Relaxed structures: PdAuSn4

In PdAuSn4, one Sn atom in 16 was replaced by Ga, In or Sb. All runs used one cell of 24 atoms, in which the atoms and the lattice relaxed.

PdAuSn4 (P4/mmm), relaxed in r2SCAN+D3(BJ):
{"group": "P4/mmm", "cell": {"a": 4.626, "c": 6.609}, "sites": [["Au", "1d", 0.5, 0.5, 0.5], ["Pd", "1a", 0, 0, 0], ["Sn", "4i", 0, 0.5, 0.2417]]}

Ga substituting for Sn in PdAuSn4 (P4/mmm), 1 in 16, relaxed in r2SCAN:
24
Lattice="0 9.3078 0 -9.1957 0 0 4.5979 4.6539 6.6251" pbc="T T T"
Pd 0 0.008 0
Pd -4.598 4.636 0.038
Pd 0 4.646 0
Pd -4.598 9.326 0.038
Ga 0 2.327 1.508
Sn -4.598 2.327 1.648
Sn -6.943 4.625 1.609
Sn -2.253 4.625 1.609
Sn -4.598 6.981 1.622
Sn 0 6.981 1.582
Sn -6.943 9.337 1.609
Sn -2.253 9.337 1.609
Au -2.14 2.327 3.24
Au 2.14 2.327 3.24
Au -2.3 6.981 3.326
Au 2.3 6.981 3.326
Sn -2.291 4.64 5.009
Sn 2.291 4.64 5.009
Sn -2.291 9.322 5.009
Sn 2.291 9.322 5.009
Sn -4.598 11.635 4.972
Sn -4.598 6.981 5.105
Sn 0 6.981 5.061
Sn 0 11.635 5.072

Ga substituting for Sn in PdAuSn4 (P4/mmm), 1 in 16, relaxed in PBEsol:
24
Lattice="0 9.2126 0 -9.1972 0 0 4.5986 4.6063 6.5814" pbc="T T T"
Pd 0 0.012 0.004
Pd -4.599 4.591 0.034
Pd 0 4.594 0.004
Pd -4.599 9.228 0.034
Ga 0 2.303 1.513
Sn -4.599 2.303 1.643
Sn -6.942 4.578 1.589
Sn -2.255 4.578 1.589
Sn -4.599 6.909 1.618
Sn 0 6.909 1.58
Sn -6.942 9.241 1.589
Sn -2.255 9.241 1.589
Au -2.156 2.303 3.229
Au 2.156 2.303 3.229
Au -2.3 6.909 3.299
Au 2.3 6.909 3.299
Sn -4.599 11.516 4.934
Sn -2.292 4.594 4.986
Sn 2.292 4.594 4.986
Sn 0 6.909 5.015
Sn -2.292 9.225 4.986
Sn 2.292 9.225 4.986
Sn 0 11.516 5.022
Sn -4.599 6.909 5.053

In substituting for Sn in PdAuSn4 (P4/mmm), 1 in 16, relaxed in r2SCAN:
24
Lattice="0 9.3341 0 -9.237 0 0 4.6185 4.6671 6.6483" pbc="T T T"
Pd -4.618 0.005 0.008
Pd -4.618 4.662 0.008
Sn -4.618 2.334 1.609
In 0 2.334 1.583
Sn -6.947 4.653 1.615
Sn -2.29 4.653 1.615
Sn -4.618 7.001 1.601
Sn 0 7.001 1.592
Sn -6.947 9.349 1.615
Sn -2.29 9.349 1.615
Au -2.286 2.334 3.318
Au 2.286 2.334 3.318
Au -2.303 7.001 3.327
Au 2.303 7.001 3.327
Sn -2.307 4.668 5.034
Sn 2.307 4.668 5.034
Sn -2.307 9.333 5.034
Sn 2.307 9.333 5.034
Sn -4.618 11.668 5.036
Sn 0 11.668 5.045
Sn -4.618 7.001 5.075
Sn 0 7.001 5.065
Pd -4.618 9.349 6.637
Pd -4.618 13.986 6.637

In substituting for Sn in PdAuSn4 (P4/mmm), 1 in 16, relaxed in PBEsol:
24
Lattice="0 9.2591 0 -9.2181 0 0 4.6091 4.6296 6.6018" pbc="T T T"
Pd -4.609 0.005 0.006
Pd -4.609 4.625 0.006
Sn -4.609 2.315 1.603
In 0 2.315 1.583
Sn -6.932 4.615 1.597
Sn -2.286 4.615 1.597
Sn -4.609 6.944 1.595
Sn 0 6.944 1.593
Sn -6.932 9.273 1.597
Sn -2.286 9.273 1.597
Au -2.287 2.315 3.297
Au 2.287 2.315 3.297
Au -2.305 6.944 3.304
Au 2.305 6.944 3.304
Sn -2.302 4.631 5.003
Sn 2.302 4.631 5.003
Sn -4.609 6.944 5.035
Sn 0 6.944 5.019
Sn -2.302 9.258 5.003
Sn 2.302 9.258 5.003
Sn -4.609 11.574 4.998
Sn 0 11.574 5.002
Pd -4.609 9.273 6.59
Pd -4.609 13.875 6.59

Sb substituting for Sn in PdAuSn4 (P4/mmm), 1 in 16, relaxed in r2SCAN:
24
Lattice="0 9.3315 0 -9.3333 0 0 4.6667 4.6657 6.6312" pbc="T T T"
Pd 0 4.669 0.002
Pd 0 9.329 0.002
Sn -4.667 2.333 1.586
Sb 0 2.333 1.607
Sn -6.981 4.674 1.603
Sn -2.352 4.674 1.603
Sn -4.667 6.999 1.589
Sn 0 6.999 1.615
Sn -6.981 9.323 1.603
Sn -2.352 9.323 1.603
Au -6.988 6.999 3.31
Au -2.345 6.999 3.31
Au -6.95 11.664 3.337
Au -2.383 11.664 3.337
Sn -2.333 4.669 5.026
Sn 2.333 4.669 5.026
Sn -4.667 6.999 5.014
Sn 0 6.999 5.016
Sn -2.333 9.329 5.026
Sn 2.333 9.329 5.026
Sn 0 11.664 5.033
Sn -4.667 11.664 5.061
Pd 0 4.665 6.621
Pd 0 9.333 6.621

Sb substituting for Sn in PdAuSn4 (P4/mmm), 1 in 16, relaxed in PBEsol:
24
Lattice="0 9.2702 0 -9.2828 0 0 4.6414 4.6351 6.5907" pbc="T T T"
Pd 0 4.638 0.003
Pd 0 9.267 0.003
Sn -4.641 2.318 1.577
Sb 0 2.318 1.593
Sn -6.947 4.645 1.593
Sn -2.336 4.645 1.593
Sn -4.641 6.953 1.584
Sn 0 6.953 1.605
Sn -6.947 9.261 1.593
Sn -2.336 9.261 1.593
Au -6.954 6.953 3.297
Au -2.328 6.953 3.297
Au -6.926 11.588 3.306
Au -2.357 11.588 3.306
Sn -2.321 4.634 4.998
Sn 2.321 4.634 4.998
Sn -4.641 6.953 4.985
Sn 0 6.953 4.99
Sn -2.321 9.272 4.998
Sn 2.321 9.272 4.998
Sn -4.641 11.588 5.02
Sn 0 11.588 4.997
Pd 0 4.633 6.582
Pd 0 9.272 6.582

Sb substituting for Sn in PdAuSn4 (P4/mmm), 1 in 16, relaxed in r2SCAN+D3(BJ):
24
Lattice="0 9.2834 0 -9.264 0 0 4.632 4.6417 6.5996" pbc="T T T"
Pd 0 4.643 0.001
Pd 0 9.282 0.001
Sn -4.632 2.321 1.576
Sb 0 2.321 1.597
Sn -6.931 4.648 1.599
Sn -2.333 4.648 1.599
Sn -4.632 6.963 1.581
Sn 0 6.963 1.604
Sn -6.931 9.277 1.599
Sn -2.333 9.277 1.599
Au -6.938 6.963 3.293
Au -2.327 6.963 3.293
Au -6.902 11.604 3.321
Au -2.363 11.604 3.321
Sn -2.315 4.645 5
Sn 2.315 4.645 5
Sn -4.632 6.963 4.99
Sn 0 6.963 4.994
Sn -2.315 9.28 5
Sn 2.315 9.28 5
Sn -4.632 11.604 5.036
Sn 0 11.604 5.008
Pd 0 4.639 6.591
Pd 0 9.286 6.591
